Relaxed structures: Si

Films of Si were cut with (001), (010), (100) or (110) faces. Hydrogen caps every broken bond. The in-plane lattice was held at the bulk's, and all atoms relaxed.

Si (C2/m), relaxed in HSE06 (our DFT code):
{"group": "C2/m", "cell": {"a": 10.696, "b": 3.837, "c": 6.547, "beta": 106.0}, "sites": [["Si", "4i", 0.0176, 0, 0.1843], ["Si", "4i", 0.06, 0.5, 0.6828], ["Si", "4i", 0.2382, 0, 0.3903]]}

Si (C2/m), relaxed in r2SCAN+rVV10 (our DFT code):
{"group": "C2/m", "cell": {"a": 10.716, "b": 3.834, "c": 6.527, "beta": 106.3}, "sites": [["Si", "4i", 0.0169, 0, 0.1841], ["Si", "4i", 0.0611, 0.5, 0.6841], ["Si", "4i", 0.2378, 0, 0.3895]]}

The (001) surface of Si (C2/m), 12.5 Å film, hydrogen-capped, relaxed in HSE06 (our DFT code):
14
Lattice="5.6804 -0.0036 0 -1.2938 3.6126 0 0 0 26.1492" pbc="T T F"
H 0.023 0.008 6.479
Si 4.241 3.557 7.96
Si 3.88 1.39 8.774
Si 1.728 0.619 9.24
Si 0.944 2.376 10.621
Si 4.469 1.6 11.076
Si 2.816 3.046 11.915
Si 2.551 2.952 14.234
Si 2.192 0.785 15.073
Si 0.036 0.013 15.528
Si 4.933 1.767 16.909
Si 2.781 0.996 17.375
Si 1.126 2.441 18.189
H 0.957 2.381 19.67

The (001) surface of Si (C2/m), 12.5 Å film, hydrogen-capped, relaxed in PBEsol (GPAW):
14
Lattice="5.6881 0.0007 0 -1.2928 3.6099 0 0 0 26.1492" pbc="T T F"
H 0.021 0.008 6.468
Si 4.247 3.558 7.964
Si 3.884 1.391 8.78
Si 1.728 0.619 9.242
Si 0.951 2.377 10.627
Si 4.481 1.605 11.081
Si 2.825 3.048 11.916
Si 2.554 2.951 14.233
Si 2.191 0.785 15.068
Si 0.032 0.012 15.522
Si 4.944 1.771 16.907
Si 2.787 0.998 17.369
Si 1.131 2.442 18.185
H 0.962 2.381 19.681

The (001) surface of Si (C2/m), 12.5 Å film, hydrogen-capped, relaxed in r2SCAN (our DFT code):
14
Lattice="5.6939 -0.0013 0 -1.2954 3.617 0 0 0 26.1492" pbc="T T F"
H 0.023 0.008 6.485
Si 4.254 3.564 7.965
Si 3.891 1.394 8.778
Si 1.735 0.622 9.242
Si 0.95 2.381 10.626
Si 4.485 1.606 11.084
Si 2.827 3.053 11.916
Si 2.555 2.956 14.233
Si 2.192 0.785 15.065
Si 0.034 0.012 15.523
Si 4.942 1.77 16.907
Si 2.786 0.998 17.372
Si 1.128 2.444 18.184
H 0.961 2.385 19.665

The (001) surface of Si (C2/m), 12.5 Å film, hydrogen-capped, relaxed in r2SCAN+rVV10 (our DFT code):
14
Lattice="5.6907 0.0019 0 -1.2926 3.6093 0 0 0 26.1492" pbc="T T F"
H 0.028 0.01 6.491
Si 4.261 3.562 7.972
Si 3.897 1.395 8.788
Si 1.741 0.624 9.249
Si 0.957 2.379 10.635
Si 4.493 1.609 11.094
Si 2.833 3.051 11.92
Si 2.549 2.949 14.229
Si 2.182 0.782 15.055
Si 0.027 0.01 15.514
Si 4.934 1.767 16.9
Si 2.778 0.995 17.361
Si 1.122 2.438 18.177
H 0.956 2.378 19.658

The (010) surface of Si (C2/m), 7.7 Å film, hydrogen-capped, relaxed in HSE06 (our DFT code):
36
Lattice="6.5479 0.0104 0 -2.9588 10.2756 0 0 0 21.1485" pbc="T T F"
H 5.067 0.433 6.4
H -1.478 9.853 6.4
H 2.261 2.651 6.547
H 1.328 7.635 6.547
H 0.253 4.668 6.565
H 3.336 5.618 6.565
Si 4.259 0.66 7.634
Si -0.67 9.626 7.634
Si 3.176 2.726 7.73
Si 0.413 7.56 7.73
Si 3.921 4.962 7.772
Si -0.331 5.324 7.772
Si 1.158 0.173 9.542
Si 2.431 10.113 9.542
Si 1.833 2.45 9.635
Si 1.756 7.837 9.635
Si 0.772 4.524 9.68
Si 2.817 5.762 9.68
Si 4.296 0.624 11.469
Si 3.236 2.699 11.513
Si 0.353 7.587 11.513
Si -0.707 9.662 11.469
Si 3.91 4.976 11.606
Si -0.321 5.31 11.606
Si 1.148 0.186 13.376
Si 1.892 2.422 13.418
Si 1.697 7.864 13.418
Si 2.441 10.1 13.376
Si 0.809 4.489 13.515
Si 2.78 5.797 13.515
H 4.815 0.48 14.584
H 2.807 2.497 14.602
H 0.782 7.789 14.602
H -1.226 9.806 14.584
H 0.002 4.715 14.749
H 3.588 5.571 14.749

The (010) surface of Si (C2/m), 7.7 Å film, hydrogen-capped, relaxed in PBEsol (GPAW):
36
Lattice="6.5472 0.0033 0 -2.9698 10.2907 0 0 0 21.1485" pbc="T T F"
H 5.071 0.428 6.385
H -1.494 9.866 6.385
H 2.242 2.645 6.54
H 1.335 7.649 6.54
H 0.261 4.663 6.557
H 3.316 5.631 6.557
Si 4.258 0.658 7.635
Si -0.681 9.636 7.635
Si 3.17 2.726 7.734
Si 0.408 7.568 7.734
Si 3.912 4.964 7.773
Si -0.335 5.33 7.773
Si 1.158 0.168 9.542
Si 2.419 10.126 9.542
Si 1.825 2.446 9.639
Si 1.752 7.848 9.639
Si 0.767 4.525 9.681
Si 2.811 5.769 9.681
Si 4.296 0.624 11.468
Si 3.237 2.703 11.509
Si 0.34 7.591 11.509
Si -0.718 9.67 11.468
Si 3.904 4.981 11.607
Si -0.327 5.313 11.607
Si 1.15 0.184 13.375
Si 1.893 2.423 13.414
Si 1.685 7.871 13.414
Si 2.428 10.109 13.375
Si 0.804 4.491 13.513
Si 2.773 5.803 13.513
H 4.801 0.485 14.592
H 2.82 2.504 14.608
H 0.757 7.79 14.608
H -1.224 9.809 14.592
H -0.009 4.721 14.763
H 3.586 5.573 14.763

The (010) surface of Si (C2/m), 7.7 Å film, hydrogen-capped, relaxed in r2SCAN (our DFT code):
36
Lattice="6.5488 -0.0042 0 -2.9822 10.297 0 0 0 21.1485" pbc="T T F"
H 5.062 0.43 6.4
H -1.496 9.862 6.4
H 2.258 2.642 6.547
H 1.309 7.651 6.547
H 0.241 4.677 6.562
H 3.326 5.616 6.562
Si 4.259 0.656 7.637
Si -0.693 9.637 7.637
Si 3.17 2.723 7.732
Si 0.396 7.57 7.732
Si 3.909 4.962 7.771
Si -0.343 5.33 7.771
Si 1.157 0.167 9.544
Si 2.409 10.126 9.544
Si 1.823 2.447 9.637
Si 1.744 7.845 9.637
Si 0.759 4.523 9.678
Si 2.807 5.77 9.678
Si 4.298 0.621 11.471
Si 3.235 2.697 11.512
Si 0.332 7.596 11.512
Si -0.732 9.672 11.471
Si 3.9 4.978 11.605
Si -0.334 5.315 11.605
Si 1.149 0.182 13.377
Si 1.887 2.422 13.417
Si 1.679 7.871 13.417
Si 2.418 10.111 13.377
Si 0.798 4.488 13.511
Si 2.768 5.804 13.511
H 4.817 0.468 14.586
H 2.8 2.503 14.601
H 0.767 7.79 14.601
H -1.25 9.825 14.586
H -0.005 4.714 14.748
H 3.571 5.579 14.748

The (010) surface of Si (C2/m), 7.7 Å film, hydrogen-capped, relaxed in r2SCAN+rVV10 (our DFT code):
36
Lattice="6.5273 -0.0145 0 -2.9887 10.2911 0 0 0 21.1485" pbc="T T F"
H 5.056 0.427 6.403
H -1.518 9.849 6.403
H 2.232 2.628 6.551
H 0.242 4.663 6.561
H 3.297 5.613 6.561
H 1.307 7.649 6.551
Si 4.247 0.653 7.637
Si -0.709 9.624 7.637
Si 3.151 2.716 7.732
Si 0.388 7.561 7.732
Si 3.885 4.955 7.767
Si -0.346 5.321 7.767
Si 1.155 0.16 9.545
Si 2.384 10.116 9.545
Si 1.81 2.439 9.639
Si 1.729 7.837 9.639
Si 0.747 4.513 9.677
Si 2.792 5.763 9.677
Si 4.286 0.618 11.472
Si 3.223 2.692 11.51
Si 0.316 7.585 11.51
Si -0.748 9.659 11.472
Si 3.878 4.971 11.603
Si -0.34 5.306 11.603
Si 1.148 0.176 13.382
Si 1.882 2.415 13.417
Si 1.656 7.861 13.417
Si 2.39 10.101 13.382
Si 0.786 4.478 13.511
Si 2.753 5.799 13.511
H 4.791 0.468 14.588
H 2.801 2.503 14.598
H 0.738 7.773 14.598
H -1.253 9.809 14.588
H -0.023 4.704 14.745
H 3.562 5.573 14.745

The (100) surface of Si (C2/m), 12.0 Å film, hydrogen-capped, relaxed in HSE06 (our DFT code):
18
Lattice="3.8373 0 0 0 6.5479 0 0 0 26.3487" pbc="T T F"
H 0 1.054 6.693
H 1.919 4.399 7.2
Si 0 1.903 7.919
Si 1.919 3.239 8.14
Si 0 0.825 9.997
Si 1.919 3.908 10.427
Si 1.919 6.237 10.758
Si 0 2.837 11.262
Si 1.919 0.362 13.036
Si 0 1.723 13.313
Si 1.919 5.796 15.086
Si 0 2.396 15.59
Si 0 4.725 15.922
Si 1.919 1.26 16.351
Si 0 5.394 18.208
Si 1.919 0.182 18.43
H 0 4.234 19.149
H 1.919 1.031 19.655

The (100) surface of Si (C2/m), 12.0 Å film, hydrogen-capped, relaxed in PBEsol (GPAW):
18
Lattice="3.8344 0 0 0 6.5472 0 0 0 26.3487" pbc="T T F"
H 0 1.042 6.677
H 1.917 4.416 7.187
Si 0 1.906 7.912
Si 1.917 3.243 8.136
Si 0 0.831 9.994
Si 1.917 3.909 10.423
Si 1.917 6.238 10.751
Si 0 2.841 11.267
Si 1.917 0.361 13.03
Si 0 1.724 13.319
Si 1.917 5.791 15.081
Si 0 2.394 15.597
Si 0 4.723 15.925
Si 1.917 1.254 16.355
Si 0 5.389 18.213
Si 1.917 0.179 18.436
H 0 4.216 19.161
H 1.917 1.043 19.671

The (100) surface of Si (C2/m), 12.0 Å film, hydrogen-capped, relaxed in r2SCAN (our DFT code):
18
Lattice="3.842 0 0 0 6.5488 0 0 0 26.3487" pbc="T T F"
H 0 1.065 6.684
H 1.921 4.413 7.197
Si 0 1.914 7.91
Si 1.921 3.249 8.134
Si 0 0.83 9.988
Si 1.921 3.915 10.425
Si 1.921 6.244 10.752
Si 0 2.844 11.262
Si 1.921 0.36 13.036
Si 0 1.725 13.313
Si 1.921 5.79 15.086
Si 0 2.391 15.597
Si 0 4.719 15.924
Si 1.921 1.256 16.36
Si 0 5.385 18.215
Si 1.921 0.172 18.439
H 0 4.222 19.152
H 1.921 1.02 19.665

The (100) surface of Si (C2/m), 12.0 Å film, hydrogen-capped, relaxed in r2SCAN+rVV10 (our DFT code):
18
Lattice="3.8338 0 0 0 6.5274 0 0 0 26.3487" pbc="T T F"
H 0 1.067 6.685
H 1.917 4.43 7.208
Si 0 1.92 7.909
Si 1.917 3.257 8.136
Si 0 0.838 9.988
Si 1.917 3.911 10.428
Si 1.917 6.232 10.75
Si 0 2.846 11.27
Si 1.917 0.357 13.033
Si 0 1.722 13.316
Si 1.917 5.76 15.078
Si 0 2.374 15.598
Si 0 4.695 15.92
Si 1.917 1.24 16.361
Si 0 5.348 18.213
Si 1.917 0.159 18.44
H 0 4.176 19.141
H 1.917 1.012 19.664

The (110) surface of Si (C2/m), 10.8 Å film, hydrogen-capped, relaxed in HSE06 (our DFT code):
26
Lattice="6.5479 0.0098 0 -1.4794 5.4844 0 0 0 25.9363" pbc="T T F"
H 2.763 5.148 6.543
H 6.055 0.955 7.442
H 2.294 2.088 7.355
Si 4.777 0.269 7.795
H 0.224 4.141 8.115
Si 3.189 1.855 8.53
Si 3.875 4.008 9.289
Si -0.363 4.296 9.483
Si 1.847 0.939 10.239
Si 0.778 2.886 10.97
Si 2.805 4.068 11.377
Si 3.214 0.518 12.116
Si 3.91 2.651 12.893
Si -0.329 2.973 13.044
Si 0.367 5.106 13.82
Si 0.776 1.556 14.56
Si 2.803 2.737 14.966
Si 1.734 4.685 15.697
Si 3.944 1.328 16.453
Si -0.294 1.616 16.647
Si 0.393 3.769 17.406
H 3.357 1.483 17.821
Si -1.196 5.355 18.141
H 4.074 4.679 18.494
H 1.287 3.536 18.581
H 0.818 0.476 19.393

The (110) surface of Si (C2/m), 10.8 Å film, hydrogen-capped, relaxed in PBEsol (GPAW):
26
Lattice="6.5472 0.0031 0 -1.4849 5.4909 0 0 0 25.9363" pbc="T T F"
H 2.75 5.139 6.541
H 2.271 2.078 7.349
H 6.064 0.955 7.453
Si 4.771 0.261 7.808
H 0.233 4.141 8.096
Si 3.178 1.846 8.537
Si 3.866 4 9.29
Si -0.367 4.29 9.478
Si 1.839 0.926 10.244
Si 0.774 2.881 10.968
Si 2.802 4.067 11.379
Si 3.216 0.515 12.117
Si 3.906 2.649 12.894
Si -0.331 2.976 13.042
Si 0.359 5.11 13.819
Si 0.773 1.558 14.557
Si 2.801 2.744 14.969
Si 1.736 4.7 15.692
Si 3.942 1.335 16.459
Si -0.291 1.626 16.646
Si 0.397 3.779 17.399
H 3.342 1.485 17.84
Si -1.196 5.364 18.128
H 4.058 4.673 18.483
H 1.304 3.547 18.587
H 0.825 0.487 19.395

The (110) surface of Si (C2/m), 10.8 Å film, hydrogen-capped, relaxed in r2SCAN (our DFT code):
26
Lattice="6.5488 -0.0039 0 -1.4911 5.4952 0 0 0 25.9363" pbc="T T F"
H 2.761 5.155 6.548
H 2.293 2.07 7.351
H 6.058 0.95 7.456
Si 4.781 0.261 7.804
H 0.216 4.144 8.109
Si 3.185 1.845 8.53
Si 3.867 4.002 9.289
Si -0.37 4.294 9.478
Si 1.841 0.929 10.239
Si 0.77 2.881 10.965
Si 2.8 4.069 11.378
Si 3.217 0.511 12.115
Si 3.905 2.648 12.895
Si -0.335 2.976 13.042
Si 0.353 5.114 13.821
Si 0.769 1.556 14.558
Si 2.8 2.744 14.971
Si 1.728 4.695 15.697
Si 3.939 1.33 16.458
Si -0.297 1.623 16.647
Si 0.385 3.779 17.406
H 3.354 1.481 17.827
Si -1.211 5.364 18.132
H 4.061 4.67 18.481
H 1.276 3.554 18.585
H 0.808 0.47 19.389

The (110) surface of Si (C2/m), 10.8 Å film, hydrogen-capped, relaxed in r2SCAN+rVV10 (our DFT code):
26
Lattice="6.5273 -0.0136 0 -1.4944 5.491 0 0 0 25.9363" pbc="T T F"
H 2.771 5.16 6.547
H 2.269 2.054 7.354
H 6.056 0.962 7.49
Si 4.775 0.265 7.815
H 0.221 4.134 8.106
Si 3.165 1.837 8.533
Si 3.846 3.992 9.29
Si -0.371 4.28 9.475
Si 1.831 0.917 10.244
Si 0.761 2.869 10.965
Si 2.789 4.062 11.381
Si 3.209 0.506 12.117
Si 3.888 2.641 12.896
Si -0.338 2.971 13.04
Si 0.34 5.107 13.82
Si 0.76 1.551 14.555
Si 2.789 2.744 14.971
Si 1.719 4.695 15.692
Si 3.921 1.332 16.461
Si -0.296 1.621 16.646
Si 0.385 3.775 17.404
H 3.329 1.479 17.83
Si -1.225 5.348 18.121
H 4.021 4.637 18.446
H 1.281 3.559 18.583
H 0.778 0.453 19.389
